Relaxed structures: Rh3P2

In Rh3P2, a fraction x of the P atoms was replaced by As. Every composition used one cell of 10 atoms with 4 of these sites, and the atoms and the lattice relaxed.

Rh3P2 (P-4m2), relaxed in optPBE-vdW (VASP):
{"group": "P-4m2", "cell": {"a": 3.378, "c": 6.283}, "sites": [["P", "2g", 0, 0.5, 0.2553], ["Rh", "1a", 0, 0, 0], ["Rh", "2g", 0, 0.5, 0.6316]]}

Rh6AsP3 (Fmm2), relaxed in PBEsol (our DFT code):
{"group": "Fmm2", "cell": {"a": 6.574, "b": 6.803, "c": 12.515}, "sites": [["As", "4a", 0, 0, 0.3685], ["P", "4a", 0, 0, 0.8845], ["P", "8b", 0.25, 0.25, 0.1216], ["Rh", "4a", 0, 0, 0.0699], ["Rh", "4a", 0, 0, 0.5657], ["Rh", "8b", 0.25, 0.25, 0.4367], ["Rh", "8c", 0, 0.2281, 0.7474]]}

Rh3AsP (I212121), relaxed in PBEsol (our DFT code):
{"group": "I2_12_12_1", "cell": {"a": 4.772, "b": 4.779, "c": 12.594}, "sites": [["As", "4c", 0, 0.25, 0.63], ["P", "4c", 0, 0.25, 0.1156], ["Rh", "4a", 0.2062, 0.5, 0.25], ["Rh", "4c", 0, 0.25, 0.4359], ["Rh", "4c", 0, 0.25, 0.933]]}

Rh3AsP (I212121), relaxed in optPBE-vdW (VASP):
{"group": "I2_12_12_1", "cell": {"a": 4.868, "b": 4.878, "c": 12.758}, "sites": [["As", "4c", 0, 0.25, 0.63], ["P", "4c", 0, 0.25, 0.1157], ["Rh", "4a", 0.2066, 0.5, 0.25], ["Rh", "4c", 0, 0.25, 0.4358], ["Rh", "4c", 0, 0.25, 0.9332]]}

Rh3AsP (I212121), relaxed in HSE06 (our DFT code):
{"group": "I2_12_12_1", "cell": {"a": 4.761, "b": 4.773, "c": 12.603}, "sites": [["As", "4c", 0, 0.25, 0.6288], ["P", "4c", 0, 0.25, 0.1162], ["Rh", "4a", 0.2118, 0.5, 0.25], ["Rh", "4c", 0, 0.25, 0.4355], ["Rh", "4c", 0, 0.25, 0.9335]]}

Rh6As3P (Fmm2), relaxed in PBEsol (our DFT code):
{"group": "Fmm2", "cell": {"a": 6.676, "b": 6.96, "c": 12.703}, "sites": [["As", "4a", 0, 0, 0.1295], ["As", "8b", 0.25, 0.25, 0.376], ["P", "4a", 0, 0, 0.6134], ["Rh", "4a", 0, 0, 0.4347], ["Rh", "4a", 0, 0, 0.9385], ["Rh", "8b", 0.25, 0.25, 0.0681], ["Rh", "8d", 0.2239, 0, 0.7478]]}

Rh3As2 (P-4m2), relaxed in r2SCAN (our DFT code):
{"group": "P-4m2", "cell": {"a": 3.465, "c": 6.433}, "sites": [["As", "2g", 0, 0.5, 0.2557], ["Rh", "1a", 0, 0, 0], ["Rh", "2g", 0, 0.5, 0.633]]}

Rh3As2 (P-4m2), relaxed in PBEsol (our DFT code):
{"group": "P-4m2", "cell": {"a": 3.433, "c": 6.432}, "sites": [["As", "2g", 0, 0.5, 0.2554], ["Rh", "1a", 0, 0, 0], ["Rh", "2g", 0, 0.5, 0.6324]]}

Rh3As2 (P-4m2), relaxed in optPBE-vdW (VASP):
{"group": "P-4m2", "cell": {"a": 3.508, "c": 6.522}, "sites": [["As", "2g", 0, 0.5, 0.2552], ["Rh", "1a", 0, 0, 0], ["Rh", "2g", 0, 0.5, 0.6327]]}

Rh3As2 (P-4m2), relaxed in HSE06 (our DFT code):
{"group": "P-4m2", "cell": {"a": 3.424, "c": 6.444}, "sites": [["As", "2g", 0, 0.5, 0.2561], ["Rh", "1a", 0, 0, 0], ["Rh", "2g", 0, 0.5, 0.6325]]}
